Relaxed structures: K2TlFeO4

In K2TlFeO4, one Fe atom in 4 was replaced by Ti, Ni or Pb. All runs used one cell of 32 atoms, in which the atoms and the lattice relaxed.

Ti substituting for Fe in K2TlFeO4 (I-4), 1 in 4, spin-polarized, not the ground state, relaxed in r2SCAN (VASP):
{"group": "I-4", "cell": {"a": 8.453, "c": 15.704}, "sites": [["Fe", "2a", 0, 0, 0], ["Fe", "2c", 0, 0.5, 0.25], ["Fe", "2d", 0, 0.5, 0.75], ["K", "4e", 0, 0, 0.2592], ["K", "4f", 0, 0.5, 0.0136], ["K", "8g", 0.2409, 0.2455, 0.8834], ["O", "8g", 0.0218, 0.3068, 0.6916], ["O", "8g", 0.0274, 0.3121, 0.1877], ["O", "8g", 0.0339, 0.8213, 0.4367], ["O", "8g", 0.0416, 0.8042, 0.9479], ["Ti", "2b", 0, 0, 0.5], ["Tl", "8g", 0.2417, 0.7485, 0.8667]]}

Ti substituting for Fe in K2TlFeO4 (I-4), 1 in 4, spin-polarized, not the ground state, relaxed in PBEsol (GPAW):
{"group": "I-4", "cell": {"a": 8.382, "c": 15.88}, "sites": [["Fe", "2a", 0, 0, 0], ["Fe", "2c", 0, 0.5, 0.25], ["Fe", "2d", 0, 0.5, 0.75], ["K", "4e", 0, 0, 0.2605], ["K", "4f", 0, 0.5, 0.0175], ["K", "8g", 0.2379, 0.2459, 0.8791], ["O", "8g", 0.0246, 0.3047, 0.6932], ["O", "8g", 0.0294, 0.82, 0.4367], ["O", "8g", 0.0299, 0.3112, 0.1882], ["O", "8g", 0.0401, 0.8013, 0.9501], ["Ti", "2b", 0, 0, 0.5], ["Tl", "8g", 0.2423, 0.7476, 0.87]]}

Ni substituting for Fe in K2TlFeO4 (I-4), 1 in 4, spin-polarized, not the ground state, relaxed in r2SCAN (VASP):
{"group": "I-4", "cell": {"a": 8.443, "c": 15.353}, "sites": [["Fe", "2a", 0, 0, 0], ["Fe", "2c", 0, 0.5, 0.25], ["Fe", "2d", 0, 0.5, 0.75], ["K", "4e", 0, 0, 0.2411], ["K", "4f", 0, 0.5, 0.5004], ["K", "8g", 0.247, 0.2478, 0.3735], ["Ni", "2b", 0, 0, 0.5], ["O", "8g", 0.0301, 0.8095, 0.9388], ["O", "8g", 0.0308, 0.8064, 0.4461], ["O", "8g", 0.0333, 0.3069, 0.6919], ["O", "8g", 0.0353, 0.3107, 0.1887], ["Tl", "8g", 0.2466, 0.2479, 0.6221]]}

Ni substituting for Fe in K2TlFeO4 (I-4), 1 in 4, spin-polarized, not the ground state, relaxed in PBEsol (GPAW):
{"group": "I-4", "cell": {"a": 8.384, "c": 15.457}, "sites": [["Fe", "2a", 0, 0, 0], ["Fe", "2c", 0, 0.5, 0.25], ["Fe", "2d", 0, 0.5, 0.75], ["K", "4e", 0, 0, 0.2361], ["K", "4f", 0, 0.5, 0.5018], ["K", "8g", 0.2443, 0.246, 0.3741], ["Ni", "2b", 0, 0, 0.5], ["O", "8g", 0.0286, 0.8086, 0.9384], ["O", "8g", 0.0325, 0.8027, 0.4497], ["O", "8g", 0.0336, 0.3044, 0.6933], ["O", "8g", 0.0345, 0.3092, 0.189], ["Tl", "8g", 0.2465, 0.2473, 0.622]]}

Pb substituting for Fe in K2TlFeO4 (I-4), 1 in 4, spin-polarized, not the ground state, relaxed in r2SCAN (VASP):
{"group": "I-4", "cell": {"a": 8.475, "c": 16.015}, "sites": [["Fe", "2a", 0, 0, 0], ["Fe", "2c", 0, 0.5, 0.25], ["Fe", "2d", 0, 0.5, 0.75], ["K", "4e", 0, 0, 0.2614], ["K", "4f", 0, 0.5, 0.5147], ["K", "8g", 0.2409, 0.7561, 0.1373], ["O", "8g", 0.0281, 0.7827, 0.4312], ["O", "8g", 0.029, 0.812, 0.9397], ["O", "8g", 0.0366, 0.3012, 0.2015], ["O", "8g", 0.0381, 0.3139, 0.6887], ["Pb", "2b", 0, 0, 0.5], ["Tl", "8g", 0.2396, 0.2444, 0.1266]]}

Pb substituting for Fe in K2TlFeO4 (I-4), 1 in 4, spin-polarized, not the ground state, relaxed in PBEsol (GPAW):
{"group": "I-4", "cell": {"a": 8.403, "c": 16.178}, "sites": [["Fe", "2a", 0, 0, 0], ["Fe", "2c", 0, 0.5, 0.25], ["Fe", "2d", 0, 0.5, 0.75], ["K", "4e", 0, 0, 0.2643], ["K", "4f", 0, 0.5, 0.5152], ["K", "8g", 0.2383, 0.7575, 0.1389], ["O", "8g", 0.0252, 0.7831, 0.4311], ["O", "8g", 0.0295, 0.8109, 0.9401], ["O", "8g", 0.0368, 0.3125, 0.6893], ["O", "8g", 0.0393, 0.3002, 0.2043], ["Pb", "2b", 0, 0, 0.5], ["Tl", "8g", 0.241, 0.246, 0.126]]}
